Crystal record: Bi7SbO4S8 (I4mm)

This crystal was built from Bi2OS2 (P4/nmm) by replacing 12.5% of the Bi by Sb in an ordered pattern.

Method
We optimised the atoms and lattice with plane-wave r2SCAN+D3(BJ) in VASP, keeping the symmetry. We then ran the hybrid HSE06+D3(BJ) (VASP) on the result. For comparison we relaxed it with rev-vdW-DF2 (VASP).

Computing times, on virtual CPUs of a shared Intel Xeon server
Method | k-points | One run
r2SCAN+D3(BJ) (VASP) | 4×4×4 | 3.4 min on 6 CPUs
rev-vdW-DF2 (VASP) | 4×4×4 | 3 min on 8 CPUs
HSE06+D3(BJ) (VASP) | 2×2×2 | 4.6 min on 16 CPUs
One run is the wall time to compute the 20-atom cell from scratch, at fixed geometry with those k-points, plus any analysis of its bands, orbitals and charges, which differs between methods.

Spin-orbit coupling is left out of the properties listed below, though the crystal holds Bi and Sb. The formation energy's elemental references include the S8 molecule. Optical values are for the mean permittivity over polarisations, from direct transitions, broadened by 0.1 eV or more, and lack excitons, local fields and phonons. They have a k-mesh of their own (6×6×6), which can leave them a few per cent off. For HSE06+D3(BJ) they come from the transitions of r2SCAN+D3(BJ), all moved by the difference between the direct gaps, which can jump by a few tenths of an eV where that gap changes its k-point or its bands. The onset of absorption is not the band gap. In tests on known crystals, it was typically 23% too low in PBEsol and 8% too low in r2SCAN, but 9% too high with the hybrid HSE06.

Structure
Tetragonal, I4mm (No. 107), with a = 5.558 Å, c = 27.763 Å
O 8c (0.257, 0.257, 0.2505)
S 2a (0, 0, 0.9503), 2a (0, 0, 0.4468), 4b (0, 1/2, 0.0540), 2a (0, 0, 0.1580), 2a (0, 0, 0.6557), 4b (0, 1/2, 0.3432)
Sb 2a (0, 0, 0.7894)
Bi 2a (0, 0, 0.2979), 4b (0, 1/2, 0.2042), 2a (0, 0, 0.0667), 2a (0, 0, 0.5652), 4b (0, 1/2, 0.4327)

Sb has 4 O at 2.20 Å.

Properties
Property | r2SCAN+D3(BJ) | HSE06+D3(BJ) | rev-vdW-DF2
Band gap (eV) | 1.00 | 1.35 | 0.84
Formation energy (eV/atom) | −0.802 | n/a | −0.804
Volume per atom (Å³) | 21.44 | n/a | 21.77
Onset of strong absorption (10 per μm), in eV | 1.59 | 1.86 | 1.42
Reflectance at 589 nm (%) | 44.2 | 41.9 | 47.3
Refractive index at 589 nm | 4.40 | 4.47 | 4.36

In r2SCAN+D3(BJ) the gap is nearly direct in this ordered cell.